Monoclinic Sc5InO9 from first principles

This crystal was built from Gd2O3 (Ia-3) by replacing Gd by In, then relaxing it anew from a structure of space group C2/m, then replacing 83.3% of the In by Sc in an ordered pattern.

The geometry is from PBEsol (420 eV cutoff) under symmetry constraints. Single-point runs followed with r2SCAN. Values from the machine-learned potential SevenNet-0 follow a separate relaxation.

Computing times, on virtual CPUs of a shared Intel Xeon (Granite Rapids) server
Method | k-points | One run
PBEsol | 7×7×3 | 2.9 min on 1 CPU
r2SCAN | 7×7×3 | 2.7 min on 1 CPU
SevenNet-0 | n/a | under 1 s on 1 CPU
One run is the wall time to compute the 15-atom cell from scratch, at fixed geometry with those k-points, plus any analysis of its bands, orbitals and charges, which differs between methods.

Monoclinic, Cm (No. 8), with a = 13.357 Å, b = 3.187 Å, c = 8.015 Å, β = 100.9°
O 2a (0.1249, 0, 0.282), 2a (0.1712, 0, 0.971), 2a (0.5344, 0, 0.661), 2a (0.7904, 0, 0.376), 2a (0.4671, 0, 0.342), 2a (0.8768, 0, 0.715), 2a (0.5053, 0, 0.005), 2a (0.8271, 0, 0.040), 2a (0.2074, 0, 0.614)
Sc 2a (0.0328, 0, 0.817), 2a (0.6890, 0, 0.139), 2a (0.6328, 0, 0.485), 2a (0.9700, 0, 0.184), 2a (0.3633, 0, 0.509)
In 2a (0.3076, 0, 0.859)

At 0 K, SevenNet-0 finds no imaginary vibration in a supercell of 60 atoms. Its PBEsol energy of mixing from In2O3 and Sc2O3 in the C2/m structure is +18 meV/atom.

Property | Method and value
Band gap (eV) | PBEsol gives 3.33, r2SCAN gives 3.91
Formation energy (eV/atom) | PBEsol gives −3.230, SevenNet-0 gives −3.179
Volume per atom (Å³) | PBEsol gives 11.17, SevenNet-0 gives 11.68
Bulk modulus (GPa) | SevenNet-0 gives 132
Harmonic-mean electron mass (m_e) | r2SCAN gives 1.138
Harmonic-mean hole mass (m_e) | PBEsol gives 1.19, r2SCAN gives 1.27

In PBEsol the gap is nearly direct; the valence edge is mainly O p; the conduction edge is mainly Sc d.